Relaxed structures: GaSe

One point defect at a time was put into GaSe: Se vacancy (site 1 of 2); Ga-on-Se antisite (site 1 of 2). The perfect cell has 32 atoms. Its lattice was held, and the atoms relaxed.

A neutral Se vacancy (site 1 of 2) in GaSe (P-6m2), 32-atom cell, relaxed in PBE+D3(BJ) (GPAW):
{"group": "P3m1", "cell": {"a": 7.559, "c": 15.868}, "sites": [["Ga", "1a", 0, 0, 0.0728], ["Ga", "1a", 0, 0, 0.9185], ["Ga", "1b", "1/3", "2/3", 0.4235], ["Ga", "1b", "1/3", "2/3", 0.578], ["Ga", "3d", 0.007, 0.5035, 0.0758], ["Ga", "3d", 0.0309, 0.5154, 0.9191], ["Ga", "3d", 0.332, 0.166, 0.5797], ["Ga", "3d", 0.3321, 0.166, 0.425], ["Se", "1b", "1/3", "2/3", 0.156], ["Se", "1c", "2/3", "1/3", 0.351], ["Se", "1c", "2/3", "1/3", 0.653], ["Se", "3d", 0.1662, 0.3324, 0.3495], ["Se", "3d", 0.1678, 0.3355, 0.6545], ["Se", "3d", 0.3332, 0.1666, 0.1479], ["Se", "3d", 0.3367, 0.1683, 0.8482]]}

A neutral Ga-on-Se antisite (site 1 of 2) in GaSe (P-6m2), 32-atom cell, spin-polarized, relaxed in PBE+D3(BJ) (GPAW):
{"group": "P3m1", "cell": {"a": 7.559, "c": 15.868}, "sites": [["Ga", "1a", 0, 0, 0.4233], ["Ga", "1a", 0, 0, 0.5777], ["Ga", "1a", 0, 0, 0.8571], ["Ga", "1c", "2/3", "1/3", 0.0754], ["Ga", "1c", "2/3", "1/3", 0.9201], ["Ga", "3d", 0.1687, 0.3375, 0.0729], ["Ga", "3d", 0.1718, 0.3435, 0.9169], ["Ga", "3d", 0.5009, 0.0018, 0.5816], ["Ga", "3d", 0.5011, 0.0023, 0.4265], ["Se", "1a", 0, 0, 0.1456], ["Se", "1b", "1/3", "2/3", 0.3535], ["Se", "1b", "1/3", "2/3", 0.6543], ["Se", "3d", 0.0001, 0.5, 0.1501], ["Se", "3d", 0.3284, 0.1642, 0.6563], ["Se", "3d", 0.335, 0.1675, 0.3503], ["Se", "3d", 0.5012, 0.0025, 0.8429]]}
